Relaxed structures: RuCuAl2

In RuCuAl2, every Al atom was replaced by Ti or Nb. Each began in the structure of RuCuAl2, and the atoms and the lattice relaxed within its symmetry.

RuCuAl2 (P4/mmm), relaxed in PW91 (VASP):
{"group": "P4/mmm", "cell": {"a": 3.074, "c": 5.722}, "sites": [["Al", "2g", 0, 0, 0.2418], ["Cu", "1d", 0.5, 0.5, 0.5], ["Ru", "1c", 0.5, 0.5, 0]]}

RuCuTi2 (P4/mmm), relaxed in PW91 (VASP):
{"group": "P4/mmm", "cell": {"a": 3.089, "c": 6.122}, "sites": [["Cu", "1d", 0.5, 0.5, 0.5], ["Ru", "1c", 0.5, 0.5, 0], ["Ti", "2g", 0, 0, 0.2481]]}

RuCuNb2 (P4/mmm), unstable to distortion according to a learned potential, relaxed in PBEsol (our DFT code):
{"group": "P4/mmm", "cell": {"a": 2.962, "c": 6.902}, "sites": [["Cu", "1d", 0.5, 0.5, 0.5], ["Nb", "2g", 0, 0, 0.2471], ["Ru", "1c", 0.5, 0.5, 0]]}

RuCuNb2 (P4/mmm), unstable to distortion according to a learned potential, relaxed in PW91 (VASP):
{"group": "P4/mmm", "cell": {"a": 3.006, "c": 7.016}, "sites": [["Cu", "1d", 0.5, 0.5, 0.5], ["Nb", "2g", 0, 0, 0.2464], ["Ru", "1c", 0.5, 0.5, 0]]}

RuCuTi2 (P4/mmm), held on the lattice of RuCuAl2, relaxed in PW91 (VASP):
{"group": "P4/mmm", "cell": {"a": 3.074, "c": 5.72}, "sites": [["Cu", "1d", 0.5, 0.5, 0.5], ["Ru", "1c", 0.5, 0.5, 0], ["Ti", "2g", 0, 0, 0.2528]]}

RuCuTi2 (P4/mmm), held on the lattice of RuCuAl2, relaxed in r2SCAN (our DFT code):
{"group": "P4/mmm", "cell": {"a": 3.043, "c": 5.67}, "sites": [["Cu", "1d", 0.5, 0.5, 0.5], ["Ru", "1c", 0.5, 0.5, 0], ["Ti", "2g", 0, 0, 0.2534]]}
